Trigonal Sr7NiPt2O12 from first principles

The starting structure is that of Ca7CuPt2O12 (C2), with Cu replaced by Ni, and Ca replaced by Sr.

VASP relaxed the atoms and the lattice in PBE+U, with PBE PAW potentials (O, Ni_pv, Sr_sv, Pt), a 520 eV cutoff, Gaussian smearing of 0.05 eV, U = 6.2 eV on Ni d and 3×3×3 k-points along the computed cell's own vectors. r2SCAN was run once at that geometry, with no U, from the same starting spins. The spins are collinear and spin–orbit coupling is left out, so no moment has an orbital part. An atom's moment is the part within a sphere round it, so the atoms' moments needn't add up to the cell's. In a test, such moments on V to Ni lay typically 0.2 to 0.4 μB from measured ordered moments.

Computing times, on virtual CPUs of a shared Intel Xeon server
Method | k-points | Work | Runs | Total CPU time
PBE+U (VASP) | 3×3×3 | 1 cell of 22 atoms, relaxed | 2 | 15 min
r2SCAN (VASP) | 3×3×3 | 1 cell of 22 atoms, fixed geometry | 1 | 16 min
A total includes any relaxation, mostly from another method's geometry, and further runs for band edges, spin states, other properties or references, whose cells and meshes can differ.

The PBE+U formation energy is against the pure elements, each relaxed by the same method but with no U on Ni. It includes the fitted corrections of Wang et al. (2021) that the Materials Project uses: −0.687 eV for each O and −2.541 eV for each Ni. In a test on known compounds, such values lay typically 0.05 eV per atom from measured enthalpies, and over 0.18 in one case of ten. It doesn't show whether the crystal is stable against other compounds.

The crystal is trigonal (R32). Its 22-atom cell in fractional coordinates:
a, b, c = 6.86, 6.86, 6.86 Å; α, β, γ = 90.99°, 90.99°, 90.99°
O 0.9103 0.5316 0.4589
O 0.4282 0.7173 0.3096
O 0.4684 0.0897 0.5411
O 0.5601 0.9272 0.9678
O 0.0728 0.4399 0.0322
O 0.5908 0.2905 0.2179
O 0.0327 0.2084 0.6597
O 0.2827 0.5718 0.6904
O 0.7095 0.4092 0.7821
O 0.2183 0.0591 0.1777
O 0.9409 0.7817 0.8223
O 0.7916 0.9673 0.3403
Ni 0.7505 0.2495 0.5
Sr 0.8833 0.1167 0
Sr 0.6178 0.7495 0.6327
Sr 0.3909 0.2495 0.8596
Sr 0.1101 0.8899 0.5
Sr 0.2505 0.3822 0.3673
Sr 0.2505 0.7495 0
Sr 0.7505 0.6091 0.1404
Pt 0.9946 0.4935 0.744
Pt 0.5065 0.0054 0.256

Spin moments in μB, in the same order of atoms:
PBE+U: 0.03 0.00 0.03 0.00 0.00 0.03 0.03 0.00 0.03 0.00 0.00 0.03 1.78 0.00 0.00 0.00 0.00 0.00 0.00 0.00 0.00 0.00
r2SCAN: 0.05 0.00 0.05 0.00 0.00 0.05 0.05 0.00 0.05 0.00 0.00 0.05 1.65 0.00 0.00 0.00 0.00 0.00 0.00 0.00 0.00 0.00

Net spin moment of the 22-atom cell: PBE+U gives 2.00 μB, r2SCAN gives 2.00 μB
Formation energy: PBE+U gives −2.454 eV/atom
Volume: PBE+U gives 14.67 Å³ per atom

In PBE+U the state given has parallel spins, and a gap at the computed k-points. Its spins started with sizes of 3 μB on Ni. The crystal was relaxed from a start with parallel spins. No other order was tried, so the true one is left open. The relaxation kept the symmetry of the atoms and their starting spins. Any distortions of under 0.02 Å were then averaged out. The crystal started in the space group C2 and ended in R32.